Relaxed structures: Mg2InBi

Films of Mg2InBi were cut with (001) or (100) faces. Each has the bulk's composition, and bare surfaces. Indices refer to the conventional cell of the ordered crystal (Pmmn). On the cubic axes of the simpler crystal in which In and Bi aren't told apart, (001) is of the type {110} and (100) is of the type {110}. The in-plane lattice was held at the bulk's, and all atoms relaxed.

Mg2InBi (Pmmn), relaxed in PBEsol (our DFT code):
{"group": "Pmmn", "origin": 2, "cell": {"a": 5.323, "b": 7.012, "c": 5.303}, "sites": [["Bi", "2b", 0.25, 0.75, 0.294], ["In", "2a", 0.25, 0.25, 0.2857], ["Mg", "4e", 0.25, 0.0025, 0.7928]]}

Mg2InBi (Pmmn), relaxed in SOGGA (VASP):
{"group": "Pmmn", "origin": 2, "cell": {"a": 5.297, "b": 6.976, "c": 5.29}, "sites": [["Bi", "2b", 0.25, 0.75, 0.2961], ["In", "2a", 0.25, 0.25, 0.2874], ["Mg", "4e", 0.25, 0.0023, 0.7949]]}

The (001) surface of Mg2InBi (Pmmn), 10.5 Å film, relaxed in PBEsol (our DFT code):
16
Lattice="5.3004 0 0 0 7.0493 0 0 0 20.9605" pbc="T T F"
In 0 0 6.5
Mg 2.65 1.59 6.551
Mg 2.65 5.459 6.551
Bi 0 3.525 6.698
Mg 0 1.694 9.137
In 2.65 3.525 9.095
Mg 0 5.355 9.137
Bi 2.65 0 9.328
Bi 0 3.525 11.632
Mg 2.65 1.831 11.823
Mg 2.65 5.219 11.823
In 0 0 11.865
Bi 2.65 0 14.262
Mg 0 1.935 14.41
Mg 0 5.115 14.41
In 2.65 3.525 14.46

The (001) surface of Mg2InBi (Pmmn), 10.5 Å film, relaxed in SOGGA (VASP):
16
Lattice="5.2984 0 0 0 6.9728 0 0 0 20.9605" pbc="T T F"
In 0 0 6.504
Mg 2.649 1.589 6.556
Mg 2.649 5.384 6.556
Bi 0 3.486 6.688
Mg 0 1.682 9.134
In 2.649 3.486 9.116
Mg 0 5.291 9.134
Bi 2.649 0 9.322
Bi 0 3.486 11.638
In 0 0 11.845
Mg 2.649 1.804 11.826
Mg 2.649 5.168 11.826
Bi 2.649 0 14.273
Mg 0 1.897 14.404
Mg 0 5.076 14.404
In 2.649 3.486 14.456

The (001) surface of Mg2InBi (Pmmn), 10.5 Å film, relaxed in r2SCAN (our DFT code):
16
Lattice="5.3636 0 0 0 7.0307 0 0 0 20.9605" pbc="T T F"
In 0 0 6.44
Mg 2.682 1.574 6.551
Mg 2.682 5.457 6.551
Bi 0 3.515 6.675
Mg 0 1.675 9.109
In 2.682 3.515 9.102
Mg 0 5.355 9.109
Bi 2.682 0 9.345
Bi 0 3.515 11.616
In 0 0 11.859
Mg 2.682 1.84 11.851
Mg 2.682 5.191 11.851
Bi 2.682 0 14.286
Mg 0 1.942 14.409
Mg 0 5.089 14.409
In 2.682 3.515 14.52

The (100) surface of Mg2InBi (Pmmn), 10.5 Å film, relaxed in PBEsol (our DFT code) (doubtful: the cell's symmetry or starting geometry may have kept it from a lower structure):
16
Lattice="7.0493 0 0 0 5.3006 0 0 0 20.8841" pbc="T T F"
Mg 1.935 1.261 6.515
Mg 5.114 1.261 6.515
In 3.525 3.903 6.464
Bi 0 3.906 6.664
In 0 1.348 9.059
Mg 1.83 4.013 9.102
Mg 5.219 4.013 9.102
Bi 3.525 1.361 9.288
Bi 0 3.94 11.596
Mg 1.695 1.288 11.782
Mg 5.355 1.288 11.782
In 3.525 3.952 11.825
Bi 3.525 1.395 14.22
In 0 1.397 14.42
Mg 1.59 4.04 14.369
Mg 5.46 4.04 14.369

The (100) surface of Mg2InBi (Pmmn), 10.5 Å film, relaxed in SOGGA (VASP) (doubtful: this method may have relaxed the cell to another structure than the given one):
16
Lattice="6.9728 0 0 0 5.2898 0 0 0 20.8841" pbc="T T F"
In 3.486 3.222 6.488
Mg 1.856 0.625 6.555
Mg 5.116 0.625 6.555
Bi 0 3.341 6.579
In 0 1.107 9.106
Mg 1.763 3.747 9.092
Mg 5.21 3.747 9.092
Bi 3.486 1.143 9.262
Bi 0 4.147 11.622
Mg 1.723 1.543 11.792
Mg 5.249 1.543 11.792
In 3.486 4.182 11.778
Bi 3.486 1.949 14.305
Mg 1.63 4.664 14.329
Mg 5.343 4.664 14.329
In 0 2.068 14.396
